Computed properties of CSi3O8 (C2/m)

This crystal was built from GeSi3O8 (C2/m; itself made from SiO2 by substitution) by replacing Ge by C.

How was it computed?
Structure relaxed by PBEsol in the program VASP. Also run on that structure: the hybrid HSE06@PBE (GPAW). Relaxed separately: the machine-learned potential MACE-MPA-0.

Computing times, on virtual CPUs of a shared server
Method | k-points | One run
PBEsol (VASP) | 5×5×6 | not given
SCAN (VASP) | 5×5×6 | not given
HSE06@PBE (GPAW) | 3×3×3 | 4.7 min on 2 CPUs
MACE-MPA-0 | n/a | under 1 s on 1 CPU
One run is the wall time to compute the 12-atom cell from scratch, at fixed geometry with those k-points, plus any analysis of its bands, orbitals and charges, which differs between methods.

A machine-learned potential finds that this structure, once disturbed, distorts and gains at least 340 meV per atom. The formation energy's elemental references include diamond-cubic C.

What does the calculation predict?
Method | Band gap (eV) | Formation energy (eV/atom) | Volume per atom (Å³) | Harmonic-mean electron mass (m_e)
PBEsol | 3.08 | −1.925 | 7.64 | 0.719
HSE06@PBE | 5.15 | n/a | n/a | n/a
MACE-MPA-0 | n/a | −1.861 | 8.12 | n/a

In PBEsol the gap is direct; the valence edge is mainly O p; the conduction edge is mainly C s, O p and O s.

What is known of its stability?
At 0 K, PBEsol finds it unstable, with imaginary vibration at the zone centre (down to 416i cm⁻¹).

Where are the atoms?
The crystal is monoclinic (C2/m). Its primitive cell in extended XYZ format, in Å:
12
Lattice="-2.1895 4.4604 -0.0492 -4.9665 0.1541 -0.0492 0.0692 -0.0446 4.2018" pbc="T T T"
O -4.764 3.072 2.898
O -3.563 3.665 0.73
O -6.081 3.922 1.214
O -3.524 0.904 3.374
O -1.005 0.648 2.889
O -4.809 1.733 0.73
O -2.323 1.498 1.206
O -2.278 2.837 3.374
Si -2.449 0.055 2.076
Si 0 0 0
Si -1.06 2.208 2.076
C -3.578 2.307 -0.049